CaIn2Ir4Sn4 (I-42m)

The starting structure is a calculated one, made by putting other elements into a structure from the Materials Project or the Crystallography Open Database and relaxing it with the learned potential PET-OMat.

How was it computed?
We optimised the atoms and lattice with plane-wave r2SCAN in our DFT code, keeping the symmetry. We then ran the hybrid HSE06 (our DFT code) on the result. For comparison we relaxed it with PBEsol (our DFT code).

Computing times, on virtual CPUs of a shared AMD EPYC server
Method | k-points | One run
r2SCAN (our DFT code) | 6×6×6 | 2.4 min on 1 CPU
r2SCAN (VASP) | 6×6×6 | not given
PBEsol (our DFT code) | 6×6×6 | 95 s on 1 CPU
r2SCAN+SOC (our DFT code) | 6×6×6 | 2.7 min on 2 CPUs
MGGAC (VASP) | 6×6×6 | not given
HSE06 (our DFT code) | 6×6×6 | 4 min on 12 CPUs
One run is the wall time to compute the 11-atom cell from scratch, at fixed geometry with those k-points, plus any analysis of its bands, orbitals and charges, which differs between methods.

Spin-orbit coupling is left out of the properties listed below, though the crystal holds Ir.

Where are the atoms?
The crystal is tetragonal (I-42m). Its primitive cell in JSON:
{"lattice_angstrom": [[-3.4989, 3.4989, 4.8292], [3.4989, -3.4989, 4.8292], [3.4989, 3.4989, -4.8292]], "species": ["Ca", "In", "In", "Sn", "Sn", "Sn", "Sn", "Ir", "Ir", "Ir", "Ir"], "fractional": [[0.0, 0.0, 0.0], [0.5, 0.0, 0.5], [0.0, 0.5, 0.5], [0.8795, 0.8795, 0.3533], [0.1205, 0.4738, 0.0], [0.5262, 0.5262, 0.6467], [0.4738, 0.1205, 0.0], [0.5868, 0.5868, 0.3398], [0.4132, 0.753, 0.0], [0.247, 0.247, 0.6602], [0.753, 0.4132, 0.0]]}

What does the calculation predict?
Band gap (eV): r2SCAN gives 0.02, HSE06 gives 0.11, PBEsol gives 0.00
Formation energy (eV/atom): r2SCAN gives −0.471, PBEsol gives −0.415
Volume per atom (Å³): r2SCAN gives 21.50, PBEsol gives 21.21
Bulk modulus (GPa): PBEsol gives 131

What is known of its stability?
At 0 K, PBEsol finds no imaginary vibration at the zone centre.